TaV2Se6 (P-3m1)

TaV2Se6 was modelled from TaSn2Se6 (P-3m1; itself made from SnSe2 by substitution) by replacing Sn by V.

Method
Our DFT code relaxed the cell in rVV10, with our DFT code's soft PAW datasets, plane waves to 420 eV, Gaussian smearing of 0.1 eV. A copy was also relaxed with the hybrid HSE06+D3(BJ) (our DFT code).

Computing times, on virtual CPUs of a shared Intel Xeon server
Method | k-points | One run
rVV10 (our DFT code) | 10×10×2 | 3.2 min on 1 CPU
r2SCAN+SOC (VASP) | 10×10×2 | not given
r2SCAN+D3(BJ) (our DFT code) | 10×10×2 | 3.3 min on 2 CPUs
HSE06+D3(BJ) (our DFT code) | 10×10×2 | 2.9 min on 16 CPUs
PBEsol+DMFT (w2dynamics) | 12×12×2 | not given
One run is the wall time to compute the 9-atom cell from scratch, at fixed geometry with those k-points, plus any analysis of its bands, orbitals and charges, which differs between methods. DMFT's k-points and times are for primitive cells, which can have fewer atoms, and one run covers its bands and all the iterations of its loop.

HSE06+D3(BJ) (our DFT code): In tests on layered crystals, this functional made a layer's own lattice about 1% too small, and put the layers about 3% too close. HSE06+D3(BJ) tends to make a metal's bands too wide and its moments too large, so a GGA is often nearer to measurement. Bulk TaV2Se6 was computed with parallel spins. At its relaxed geometry under rVV10, the lower of two antiparallel starts ends within 15 meV per magnetic atom, so the true order is left open. The geometry comes from the rVV10 functional, which tends to make lattice constants too large, by up to about 3%.

Structure
The crystal is trigonal (P-3m1). Its primitive cell in JSON:
{"lattice_angstrom": [[3.4716, 0.0, 0.0], [-1.7358, 3.0065, 0.0], [0.0, 0.0, 18.5839]], "species": ["Se", "Se", "Se", "Se", "Se", "Se", "V", "V", "Ta"], "fractional": [[0.6667, 0.3333, 0.2534], [0.3333, 0.6667, 0.0911], [0.6667, 0.3333, 0.5804], [0.3333, 0.6667, 0.4196], [0.6667, 0.3333, 0.9089], [0.3333, 0.6667, 0.7466], [0.0, 0.0, 0.3366], [0.0, 0.0, 0.6634], [0.0, 0.0, 0.0]]}

Stability
At 0 K, rVV10 finds no imaginary vibration at the zone centre, though r2SCAN+D3(BJ) in our DFT code finds it unstable, with imaginary vibration at the zone centre (down to 55i cm⁻¹).

Properties
Property | rVV10 | HSE06+D3(BJ)
Formation energy (eV/atom) | −0.659 | −0.858
Spin moment per atom (μB) | 0.21 | 0.24
Volume per atom (Å³) | 21.55 | 19.41
Bulk modulus (GPa) | 37 | n/a

It has no band gap in rVV10. It has none in HSE06+D3(BJ) either. Dynamical mean-field theory (PBEsol+DMFT in w2dynamics; U = 4.9 eV and J = 0.64 eV on V d; a static U of 3 eV on Se p) describes the paramagnet at 600 K. Such results depend on U and J, and some true Mott insulators stay metals. The paramagnet is a Fermi liquid. It has a mass enhancement of 1.7 and unscreened d moments of up to 0.8 μB.